Relaxed structures: Sr2NbTiO6

Biaxial strain was applied to Sr2NbTiO6 in the (100) plane. Positive strain is tensile. The atoms and the rest of the lattice relaxed, so that the only stress is the imposed one.

Sr2NbTiO6 (P4/mmm), +1.5% biaxial strain in the (100) plane, relaxed in LDA (VASP):
{"group": "Pmmm", "cell": {"a": 3.903, "b": 3.991, "c": 7.969}, "sites": [["Nb", "1h", 0.5, 0.5, 0.5], ["O", "1b", 0.5, 0, 0], ["O", "1d", 0.5, 0, 0.5], ["O", "1e", 0, 0.5, 0], ["O", "1g", 0, 0.5, 0.5], ["O", "2t", 0.5, 0.5, 0.2484], ["Sr", "2q", 0, 0, 0.2333], ["Ti", "1f", 0.5, 0.5, 0]]}

Sr2NbTiO6 (P4/mmm), +3% biaxial strain in the (100) plane, relaxed in LDA (VASP):
{"group": "Pmmm", "cell": {"a": 3.877, "b": 4.05, "c": 8.087}, "sites": [["Nb", "1h", 0.5, 0.5, 0.5], ["O", "1b", 0.5, 0, 0], ["O", "1d", 0.5, 0, 0.5], ["O", "1e", 0, 0.5, 0], ["O", "1g", 0, 0.5, 0.5], ["O", "2t", 0.5, 0.5, 0.2491], ["Sr", "2q", 0, 0, 0.2324], ["Ti", "1f", 0.5, 0.5, 0]]}

Sr2NbTiO6 (P4/mmm), +4.5% biaxial strain in the (100) plane, relaxed in LDA (VASP):
{"group": "Pmmm", "cell": {"a": 3.854, "b": 4.109, "c": 8.204}, "sites": [["Nb", "1h", 0.5, 0.5, 0.5], ["O", "1b", 0.5, 0, 0], ["O", "1d", 0.5, 0, 0.5], ["O", "1e", 0, 0.5, 0], ["O", "1g", 0, 0.5, 0.5], ["O", "2t", 0.5, 0.5, 0.2498], ["Sr", "2q", 0, 0, 0.2314], ["Ti", "1f", 0.5, 0.5, 0]]}

Sr2NbTiO6 (P4/mmm), +4.5% biaxial strain in the (100) plane, other dimensions held, relaxed in LDA (VASP):
{"group": "Pmmm", "cell": {"a": 3.932, "b": 4.109, "c": 8.204}, "sites": [["Nb", "1h", 0.5, 0.5, 0.5], ["O", "1b", 0.5, 0, 0], ["O", "1d", 0.5, 0, 0.5], ["O", "1e", 0, 0.5, 0], ["O", "1g", 0, 0.5, 0.5], ["O", "2t", 0.5, 0.5, 0.25], ["Sr", "2q", 0, 0, 0.2312], ["Ti", "1f", 0.5, 0.5, 0]]}
